Crystal record: NdAuAl (P63/mmc)

NdAuAl was modelled from NdAuSn (P63mc) by replacing Sn by Al.

The geometry is from PBEsol (VASP, 500 eV cutoff) under symmetry constraints. Single-point runs followed with r2SCAN+D3(BJ) (VASP). Values from the machine-learned potential MACE-MPA-0 follow a separate relaxation.

Computing times, on virtual CPUs of a shared server
Method | k-points | One run
PBEsol (VASP) | 9×9×5 | 4.4 min on 4 CPUs
r2SCAN+D3(BJ) (VASP) | 9×9×5 | 13 min on 6 CPUs
MACE-MPA-0 | n/a | under 1 s on 1 CPU
One run is the wall time to compute the 6-atom cell from scratch, at fixed geometry with those k-points, plus any analysis of its bands, orbitals and charges, which differs between methods.

A machine-learned potential finds that this structure, once disturbed, distorts and gains at least 49 meV per atom. The density of states is a broadened average over interpolated bands, and can be 20% or more from the value at the Fermi level itself. PBEsol: Without U the 4f levels lie too near the Fermi level. r2SCAN+D3(BJ): Without U the 4f levels lie too near the Fermi level. The spins were started parallel, and another order may lie lower.

data_NdAuAl
_symmetry_space_group_name_H-M 'P63/mmc'
_symmetry_Int_Tables_number 194
_cell_length_a 4.591
_cell_length_b 4.591
_cell_length_c 7.121
_cell_angle_alpha 90
_cell_angle_beta 90
_cell_angle_gamma 120
loop_
_atom_site_label
_atom_site_fract_x
_atom_site_fract_y
_atom_site_fract_z
Al1 0.3333 0.6667 0.25
Nd1 0 0 0
Au1 0.6667 0.3333 0.25

At 0 K, MACE-MPA-0 finds it unstable, with imaginary vibration in a supercell of 48 atoms (down to 47i cm⁻¹).

Property | PBEsol | MACE-MPA-0 | r2SCAN+D3(BJ)
Formation energy (eV/atom) | −0.677 | −0.705 | n/a
Spin moment per atom (μB) | 1.13 | n/a | 1.17
Volume per atom (Å³) | 21.67 | 22.75 | n/a
Bulk modulus (GPa) | n/a | 71 | n/a
Density of states at E_F (states/eV per atom) | 2.34 | n/a | 1.65

It has no band gap in PBEsol, and the states at the Fermi level are mainly Nd f.